Relaxed structures from a DFT study of a vacancy on Zn's site in ZnO (P63mc)

They can include metastable forms, forms that only their symmetry keeps from distorting, and reference structures, such as a clean host or a free molecule. Many lattices were held, and may come from another functional.

A supercell with the defect (36 O and 35 Zn atoms, charge -2), relaxed in r2SCAN:
71
Lattice="9.7223 0 0 4.8612 8.4198 0 0 0 10.4402" pbc="T T T"
Zn 4.865 4.68 0.012
O 3.254 1.876 1.984
O 6.463 1.876 1.984
O 4.858 4.676 1.998
O 8.086 4.687 1.984
O 11.354 4.687 1.984
O 6.481 7.465 1.984
O 9.719 7.483 1.971
O 12.958 7.465 1.983
O 9.719 1.869 2.265
Zn 1.609 0.937 2.546
Zn 8.106 0.937 2.546
Zn 9.719 3.731 2.546
Zn 4.858 0.93 2.597
Zn 3.23 3.735 2.606
Zn 6.485 3.735 2.606
Zn 8.101 6.548 2.597
Zn 11.336 6.548 2.597
Zn 4.857 6.554 2.606
O 1.661 0.915 4.58
O 4.864 0.931 4.584
O 8.066 0.915 4.58
O 3.248 3.747 4.59
O 6.479 3.747 4.59
O 9.725 3.789 4.581
O 4.864 6.545 4.59
O 8.11 6.554 4.584
O 11.34 6.554 4.584
Zn 9.726 1.874 5.081
Zn 3.242 1.869 5.223
Zn 6.487 1.869 5.223
Zn 4.864 4.68 5.233
Zn 8.11 4.682 5.223
Zn 11.341 4.682 5.223
Zn 6.488 7.491 5.223
Zn 9.726 7.487 5.237
Zn 12.963 7.491 5.223
O 9.72 1.869 7.085
O 3.246 1.876 7.188
O 6.471 1.876 7.189
O 4.858 4.676 7.208
O 8.09 4.68 7.188
O 11.35 4.68 7.189
O 6.477 7.472 7.188
O 9.72 7.483 7.215
O 12.962 7.472 7.188
Zn 3.228 3.734 7.843
Zn 6.487 3.735 7.843
Zn 4.858 6.556 7.843
Zn 4.858 0.944 7.866
Zn 1.572 0.959 7.859
Zn 8.144 0.959 7.859
Zn 9.719 3.687 7.859
Zn 8.089 6.541 7.866
Zn 11.348 6.541 7.866
O 1.743 0.868 9.742
O 7.985 0.868 9.743
O 9.725 3.882 9.743
O 4.864 0.952 9.833
O 3.259 3.752 9.818
O 6.469 3.752 9.818
O 4.864 6.533 9.818
O 8.092 6.543 9.832
O 11.358 6.543 9.833
Zn 3.194 1.867 10.426
Zn 6.536 1.867 10.427
Zn 8.136 4.639 10.427
Zn 11.316 4.639 10.427
Zn 6.465 7.533 10.426
Zn 9.726 7.486 10.406
Zn 12.987 7.534 10.426

A supercell with the defect (96 O and 95 Zn atoms, charge -2), relaxed in r2SCAN:
191
Lattice="12.9631 0 0 6.4815 11.2264 0 0 0 15.6603" pbc="T T T"
Zn 6.482 1.877 0.009
Zn 4.86 4.677 0.009
Zn 8.105 4.677 0.009
Zn 6.482 7.487 0.009
Zn 9.719 7.482 0.008
Zn 16.209 7.482 0.008
O 3.265 1.877 1.986
O 6.481 1.876 1.997
O 9.698 1.877 1.986
O 4.865 4.68 1.995
O 8.098 4.679 1.996
O 11.325 4.694 1.986
O 14.601 4.695 1.986
O 6.481 7.48 1.996
O 9.717 7.481 1.997
O 12.962 7.486 1.982
O 16.208 7.481 1.997
O 8.107 10.267 1.987
O 11.344 10.29 1.982
O 14.581 10.289 1.982
O 17.817 10.267 1.986
O 12.962 1.871 2.359
Zn 1.622 0.934 2.547
Zn 11.34 0.934 2.547
Zn 12.963 3.744 2.546
Zn 4.861 0.933 2.604
Zn 8.1 0.933 2.605
Zn 3.233 3.738 2.605
Zn 6.481 3.742 2.615
Zn 9.729 3.737 2.605
Zn 4.86 6.548 2.615
Zn 8.101 6.548 2.614
Zn 11.343 6.55 2.604
Zn 14.581 6.55 2.604
Zn 6.48 9.364 2.605
Zn 9.724 9.355 2.605
Zn 12.962 9.355 2.597
Zn 16.201 9.355 2.605
O 1.671 0.908 4.599
O 4.875 0.933 4.593
O 8.089 0.933 4.594
O 11.294 0.907 4.599
O 3.251 3.748 4.595
O 6.482 3.745 4.601
O 9.714 3.748 4.596
O 12.964 3.8 4.599
O 4.863 6.548 4.601
O 8.101 6.548 4.601
O 11.34 6.562 4.593
O 14.588 6.562 4.593
O 6.482 9.346 4.596
O 9.732 9.346 4.594
O 16.195 9.346 4.594
O 12.964 9.356 4.587
Zn 12.964 1.871 5.028
Zn 3.248 1.871 5.206
Zn 6.483 1.873 5.222
Zn 9.717 1.871 5.207
Zn 4.863 4.679 5.224
Zn 8.102 4.679 5.224
Zn 11.342 4.683 5.206
Zn 14.587 4.684 5.206
Zn 6.482 7.484 5.224
Zn 9.722 7.484 5.222
Zn 12.964 7.486 5.215
Zn 16.206 7.484 5.222
Zn 8.107 10.287 5.207
Zn 11.345 10.291 5.215
Zn 14.583 10.291 5.215
Zn 17.821 10.287 5.207
O 12.963 1.871 7.094
O 3.253 1.875 7.194
O 6.481 1.873 7.206
O 9.709 1.875 7.195
O 4.867 4.681 7.207
O 8.095 4.681 7.206
O 11.333 4.686 7.194
O 14.593 4.687 7.194
O 6.481 7.477 7.207
O 9.72 7.483 7.206
O 12.963 7.488 7.2
O 16.205 7.483 7.206
O 8.104 10.278 7.194
O 11.346 10.289 7.2
O 14.579 10.288 7.2
O 17.821 10.277 7.195
Zn 1.602 0.946 7.762
Zn 4.86 0.933 7.832
Zn 8.102 0.933 7.832
Zn 11.36 0.946 7.762
Zn 3.241 3.742 7.822
Zn 6.481 3.74 7.843
Zn 9.722 3.742 7.822
Zn 12.963 3.721 7.761
Zn 4.859 6.549 7.842
Zn 8.103 6.549 7.842
Zn 11.344 6.549 7.832
Zn 14.581 6.549 7.832
Zn 6.481 9.354 7.822
Zn 9.723 9.356 7.832
Zn 12.962 9.355 7.842
Zn 16.202 9.356 7.832
O 1.621 0.937 9.748
O 11.344 0.937 9.748
O 12.964 3.743 9.747
O 4.865 0.933 9.809
O 8.099 0.933 9.809
O 3.245 3.745 9.797
O 6.482 3.742 9.82
O 9.719 3.745 9.797
O 4.861 6.55 9.82
O 8.103 6.55 9.82
O 11.345 6.555 9.808
O 14.583 6.555 9.808
O 6.482 9.352 9.797
O 9.728 9.355 9.808
O 12.964 9.356 9.82
O 16.199 9.355 9.809
Zn 3.228 1.867 10.424
Zn 9.737 1.867 10.424
Zn 12.964 1.872 10.396
Zn 11.355 4.67 10.424
Zn 14.573 4.67 10.424
Zn 8.101 10.307 10.424
Zn 17.827 10.307 10.424
Zn 6.482 1.867 10.459
Zn 4.856 4.675 10.455
Zn 8.109 4.675 10.455
Zn 6.483 7.492 10.455
Zn 9.727 7.488 10.458
Zn 12.964 7.483 10.46
Zn 16.201 7.488 10.459
Zn 11.341 10.293 10.461
Zn 14.586 10.293 10.461
O 12.962 1.87 12.348
O 3.238 1.875 12.387
O 6.48 1.865 12.43
O 9.723 1.875 12.387
O 4.861 4.677 12.429
O 8.101 4.677 12.428
O 11.338 4.672 12.386
O 14.586 4.673 12.386
O 6.481 7.483 12.428
O 9.726 7.486 12.43
O 12.962 7.481 12.433
O 16.199 7.486 12.43
O 8.095 10.289 12.386
O 11.34 10.291 12.434
O 14.584 10.291 12.434
O 17.828 10.289 12.386
Zn 4.835 0.945 13.072
Zn 8.124 0.945 13.072
Zn 1.582 0.955 13.092
Zn 11.378 0.955 13.092
Zn 3.223 3.731 13.053
Zn 6.481 3.737 13.063
Zn 9.738 3.731 13.053
Zn 12.962 3.698 13.092
Zn 11.344 6.521 13.072
Zn 14.579 6.521 13.072
Zn 4.856 6.55 13.063
Zn 8.105 6.55 13.063
Zn 6.48 9.374 13.053
Zn 9.7 9.37 13.072
Zn 12.962 9.354 13.073
Zn 16.223 9.37 13.072
O 1.77 0.85 14.969
O 4.883 0.946 15.042
O 8.082 0.946 15.042
O 11.196 0.85 14.969
O 3.262 3.754 15.029
O 6.482 3.751 15.041
O 9.702 3.753 15.029
O 12.964 3.915 14.969
O 4.869 6.545 15.041
O 8.095 6.545 15.041
O 11.324 6.561 15.041
O 14.604 6.561 15.041
O 6.482 9.333 15.029
O 9.724 9.332 15.041
O 16.203 9.332 15.042
O 12.963 9.355 15.049
Zn 12.964 7.463 15.647
Zn 11.325 10.301 15.647
Zn 14.602 10.301 15.647
Zn 3.197 1.872 15.652
Zn 9.767 1.872 15.652
Zn 11.364 4.638 15.652
Zn 14.564 4.638 15.651
Zn 8.079 10.329 15.652
Zn 17.848 10.329 15.652

A supercell with the defect (36 O and 35 Zn atoms, charge -2), relaxed in HSE06 with r2SCAN's correction to the forces for the k-mesh:
71
Lattice="9.7644 0 0 4.8822 8.4562 0 0 0 10.4873" pbc="T T T"
Zn 4.885 4.7 0.009
O 3.265 1.883 1.993
O 6.494 1.883 1.993
O 4.88 4.696 2.006
O 8.124 4.705 1.993
O 11.4 4.704 1.993
O 6.51 7.501 1.993
O 9.762 7.515 1.985
O 13.015 7.501 1.993
O 9.761 1.877 2.319
Zn 1.617 0.941 2.572
Zn 4.879 0.936 2.605
Zn 8.14 0.941 2.572
Zn 9.761 3.747 2.572
Zn 3.244 3.751 2.614
Zn 6.515 3.751 2.614
Zn 4.879 6.584 2.614
Zn 8.135 6.575 2.605
Zn 11.388 6.575 2.605
O 1.67 0.918 4.615
O 4.884 0.935 4.603
O 8.099 0.918 4.615
O 3.262 3.763 4.609
O 6.507 3.763 4.609
O 9.767 3.806 4.615
O 4.885 6.573 4.609
O 8.145 6.582 4.603
O 11.389 6.582 4.603
Zn 9.767 1.881 5.11
Zn 3.259 1.878 5.246
Zn 6.511 1.878 5.246
Zn 8.143 4.703 5.246
Zn 11.392 4.703 5.247
Zn 6.517 7.52 5.246
Zn 13.018 7.52 5.246
Zn 4.886 4.701 5.253
Zn 9.768 7.519 5.256
O 9.762 1.877 7.128
O 3.265 1.888 7.219
O 6.495 1.888 7.219
O 4.881 4.697 7.237
O 8.12 4.703 7.219
O 11.404 4.702 7.22
O 6.506 7.499 7.219
O 9.763 7.515 7.244
O 13.019 7.499 7.219
Zn 4.879 0.946 7.902
Zn 1.586 0.96 7.886
Zn 8.172 0.959 7.886
Zn 9.761 3.711 7.886
Zn 3.245 3.752 7.877
Zn 6.515 3.752 7.877
Zn 4.88 6.584 7.877
Zn 8.127 6.571 7.903
Zn 11.397 6.571 7.902
O 1.77 0.86 9.774
O 7.997 0.859 9.773
O 9.766 3.921 9.774
O 4.884 0.954 9.876
O 3.271 3.768 9.862
O 6.497 3.769 9.862
O 4.884 6.562 9.862
O 8.128 6.572 9.876
O 11.404 6.572 9.876
Zn 3.208 1.873 10.47
Zn 6.561 1.873 10.47
Zn 8.172 4.662 10.47
Zn 11.362 4.661 10.47
Zn 9.767 7.519 10.457
Zn 6.495 7.566 10.47
Zn 13.039 7.565 10.47

A supercell with the defect (36 O and 35 Zn atoms, charge -2), relaxed in PBEsol with r2SCAN's correction to the forces for the k-mesh:
71
Lattice="9.708 0 0 4.854 8.4074 0 0 0 10.449" pbc="T T T"
Zn 4.859 4.674 0.013
O 3.246 1.871 1.981
O 6.454 1.871 1.981
O 4.851 4.668 1.997
O 8.075 4.677 1.981
O 11.334 4.677 1.981
O 6.471 7.456 1.981
O 9.705 7.471 1.973
O 12.938 7.456 1.981
O 9.703 1.865 2.256
Zn 1.604 0.936 2.557
Zn 4.849 0.929 2.6
Zn 8.093 0.935 2.557
Zn 3.224 3.728 2.608
Zn 6.476 3.729 2.608
Zn 9.704 3.722 2.556
Zn 4.85 6.544 2.608
Zn 8.088 6.537 2.6
Zn 11.32 6.536 2.6
O 1.658 0.915 4.586
O 4.857 0.931 4.585
O 8.056 0.915 4.586
O 3.244 3.742 4.592
O 6.471 3.742 4.591
O 9.712 3.782 4.585
O 4.857 6.536 4.591
O 8.098 6.545 4.585
O 11.324 6.544 4.585
Zn 9.712 1.872 5.096
Zn 3.24 1.867 5.23
Zn 6.477 1.867 5.23
Zn 4.858 4.674 5.238
Zn 8.099 4.676 5.229
Zn 11.326 4.676 5.23
Zn 6.48 7.479 5.23
Zn 9.712 7.476 5.241
Zn 12.945 7.479 5.229
O 9.704 1.866 7.096
O 3.241 1.872 7.194
O 6.459 1.873 7.193
O 4.851 4.669 7.212
O 8.077 4.673 7.193
O 11.332 4.672 7.194
O 6.468 7.46 7.194
O 9.705 7.471 7.217
O 12.942 7.46 7.193
Zn 4.85 0.94 7.876
Zn 1.571 0.955 7.865
Zn 8.126 0.954 7.864
Zn 3.224 3.729 7.852
Zn 6.477 3.729 7.852
Zn 9.703 3.685 7.866
Zn 4.85 6.546 7.852
Zn 8.079 6.532 7.876
Zn 11.33 6.531 7.876
O 1.728 0.875 9.75
O 7.987 0.875 9.75
O 4.857 0.952 9.84
O 3.253 3.747 9.826
O 6.462 3.747 9.826
O 9.711 3.864 9.751
O 4.857 6.527 9.826
O 8.081 6.535 9.84
O 11.342 6.535 9.841
Zn 3.186 1.862 10.433
Zn 6.53 1.862 10.433
Zn 8.129 4.632 10.434
Zn 11.296 4.632 10.433
Zn 6.457 7.528 10.434
Zn 9.713 7.477 10.42
Zn 12.967 7.529 10.433
